Relaxed structures: Cs3SbAsI9

In Cs3SbAsI9, every I atom was replaced by Cl or Br. Each began in the structure of Cs3SbAsI9, and the atoms and the lattice relaxed within its symmetry.

Cs3SbAsI9 (P3m1), relaxed in PBE+D3(BJ) (VASP):
{"group": "P3m1", "cell": {"a": 8.297, "c": 10.203}, "sites": [["As", "1a", 0, 0, 0.1916], ["Cs", "1a", 0, 0, 0.6738], ["Cs", "1b", "1/3", "2/3", 0.9983], ["Cs", "1c", "2/3", "1/3", 0.3278], ["I", "3d", 0.0052, 0.5026, 0.6602], ["I", "3d", 0.1621, 0.3242, 0.3328], ["I", "3d", 0.3269, 0.1634, 0.0044], ["Sb", "1c", "2/3", "1/3", 0.8163]]}

Cs3SbAsI9 (P3m1), relaxed in TPSS (VASP):
{"group": "P3m1", "cell": {"a": 8.593, "c": 10.561}, "sites": [["As", "1a", 0, 0, 0.1892], ["Cs", "1a", 0, 0, 0.6888], ["Cs", "1b", "1/3", "2/3", 0.9897], ["Cs", "1c", "2/3", "1/3", 0.3171], ["I", "3d", 0.1556, 0.3111, 0.3253], ["I", "3d", 0.3277, 0.1638, 0.0035], ["I", "3d", 0.5035, 0.007, 0.6689], ["Sb", "1c", "2/3", "1/3", 0.8223]]}

Cs3SbAsCl9 (P3m1), relaxed in PBE+D3(BJ) (VASP):
{"group": "P3m1", "cell": {"a": 7.489, "c": 9.144}, "sites": [["As", "1a", 0, 0, 0.1897], ["Cl", "3d", 0.1528, 0.3056, 0.328], ["Cl", "3d", 0.3267, 0.1634, 0.0045], ["Cl", "3d", 0.5048, 0.0096, 0.6643], ["Cs", "1a", 0, 0, 0.6726], ["Cs", "1b", "1/3", "2/3", 0.9985], ["Cs", "1c", "2/3", "1/3", 0.3297], ["Sb", "1c", "2/3", "1/3", 0.819]]}

Cs3SbAsCl9 (P3m1), relaxed in TPSS (VASP):
{"group": "P3m1", "cell": {"a": 7.784, "c": 9.375}, "sites": [["As", "1a", 0, 0, 0.1844], ["Cl", "3d", 0.1453, 0.2906, 0.3197], ["Cl", "3d", 0.3281, 0.164, 0.0034], ["Cl", "3d", 0.5126, 0.0252, 0.6731], ["Cs", "1a", 0, 0, 0.6825], ["Cs", "1b", "1/3", "2/3", 0.9899], ["Cs", "1c", "2/3", "1/3", 0.3272], ["Sb", "1c", "2/3", "1/3", 0.8274]]}

Cs3SbAsBr9 (P3m1), relaxed in PBE+D3(BJ) (VASP):
{"group": "P3m1", "cell": {"a": 7.801, "c": 9.568}, "sites": [["As", "1a", 0, 0, 0.1915], ["Br", "3d", 0.158, 0.3161, 0.3313], ["Br", "3d", 0.3266, 0.1633, 0.0044], ["Br", "3d", 0.5006, 0.0012, 0.6614], ["Cs", "1a", 0, 0, 0.6732], ["Cs", "1b", "1/3", "2/3", 0.9988], ["Cs", "1c", "2/3", "1/3", 0.3284], ["Sb", "1c", "2/3", "1/3", 0.8166]]}

Cs3SbAsBr9 (P3m1), relaxed in TPSS (VASP):
{"group": "P3m1", "cell": {"a": 8.1, "c": 9.865}, "sites": [["As", "1a", 0, 0, 0.1867], ["Br", "3d", 0.1507, 0.3014, 0.3227], ["Br", "3d", 0.3276, 0.1638, 0.0035], ["Br", "3d", 0.508, 0.016, 0.6708], ["Cs", "1a", 0, 0, 0.6848], ["Cs", "1b", "1/3", "2/3", 0.9906], ["Cs", "1c", "2/3", "1/3", 0.3223], ["Sb", "1c", "2/3", "1/3", 0.8246]]}

Cs3SbAsBr9 (P3m1), held on the lattice of Cs3SbAsI9, relaxed in PBE (Quantum ESPRESSO):
{"group": "P3m1", "cell": {"a": 8.552, "c": 10.475}, "sites": [["As", "1a", 0, 0, 0.1812], ["Br", "3d", 0.1428, 0.2856, 0.3057], ["Br", "3d", 0.3316, 0.1658, 0.0035], ["Br", "3d", 0.5148, 0.0297, 0.6923], ["Cs", "1a", 0, 0, 0.7251], ["Cs", "1b", "1/3", "2/3", 0.9708], ["Cs", "1c", "2/3", "1/3", 0.2822], ["Sb", "1c", "2/3", "1/3", 0.836]]}

Cs3SbAsBr9 (P3m1), held on the lattice of Cs3SbAsI9, relaxed in PBE+D3(BJ) (VASP):
{"group": "P3m1", "cell": {"a": 8.298, "c": 10.202}, "sites": [["As", "1a", 0, 0, 0.1816], ["Br", "3d", 0.1473, 0.2947, 0.3124], ["Br", "3d", 0.3287, 0.1644, 0.0033], ["Br", "3d", 0.511, 0.0221, 0.6817], ["Cs", "1a", 0, 0, 0.6997], ["Cs", "1b", "1/3", "2/3", 0.9871], ["Cs", "1c", "2/3", "1/3", 0.3092], ["Sb", "1c", "2/3", "1/3", 0.8305]]}

Cs3SbAsBr9 (P3m1), held on the lattice of Cs3SbAsI9, relaxed in TPSS (VASP):
{"group": "P3m1", "cell": {"a": 8.592, "c": 10.561}, "sites": [["As", "1a", 0, 0, 0.1785], ["Br", "3d", 0.1413, 0.2826, 0.3016], ["Br", "3d", 0.3318, 0.1659, 0.0035], ["Br", "3d", 0.5167, 0.0333, 0.6963], ["Cs", "1a", 0, 0, 0.732], ["Cs", "1b", "1/3", "2/3", 0.9719], ["Cs", "1c", "2/3", "1/3", 0.2749], ["Sb", "1c", "2/3", "1/3", 0.8383]]}
